Relaxed structures: CuTaN2

In CuTaN2, every Cu atom was replaced by Li, Na, Ag or Au. Each began in the structure of CuTaN2, and the atoms and the lattice relaxed within its symmetry.

NaTaN2 (R-3m), unstable to distortion according to a learned potential, relaxed in r2SCAN (VASP):
{"group": "R-3m", "cell": {"a": 3.16, "c": 19.464}, "sites": [["N", "6c", 0, 0, 0.1127], ["Na", "3a", 0, 0, 0], ["Ta", "3b", 0, 0, 0.5]]}

NaTaN2 (R-3m), unstable to distortion according to a learned potential, relaxed in PBE (Quantum ESPRESSO):
{"group": "R-3m", "cell": {"a": 3.172, "c": 19.611}, "sites": [["N", "6c", 0, 0, 0.1128], ["Na", "3a", 0, 0, 0], ["Ta", "3b", 0, 0, 0.5]]}

AuTaN2 (R-3m), unstable to distortion according to a learned potential, relaxed in r2SCAN (VASP):
{"group": "R-3m", "cell": {"a": 3.151, "c": 18.703}, "sites": [["Au", "3a", 0, 0, 0], ["N", "6c", 0, 0, 0.1104], ["Ta", "3b", 0, 0, 0.5]]}

AuTaN2 (R-3m), unstable to distortion according to a learned potential, relaxed in PBE (Quantum ESPRESSO):
{"group": "R-3m", "cell": {"a": 3.161, "c": 18.822}, "sites": [["Au", "3a", 0, 0, 0], ["N", "6c", 0, 0, 0.1103], ["Ta", "3b", 0, 0, 0.5]]}

NaTaN2 (R-3m), held on the lattice of CuTaN2, relaxed in r2SCAN (VASP):
{"group": "R-3m", "cell": {"a": 3.143, "c": 17.434}, "sites": [["N", "6c", 0, 0, 0.1117], ["Na", "3a", 0, 0, 0], ["Ta", "3b", 0, 0, 0.5]]}

NaTaN2 (R-3m), held on the lattice of CuTaN2, relaxed in PBE (Quantum ESPRESSO):
{"group": "R-3m", "cell": {"a": 3.153, "c": 17.532}, "sites": [["N", "6c", 0, 0, 0.1118], ["Na", "3a", 0, 0, 0], ["Ta", "3b", 0, 0, 0.5]]}
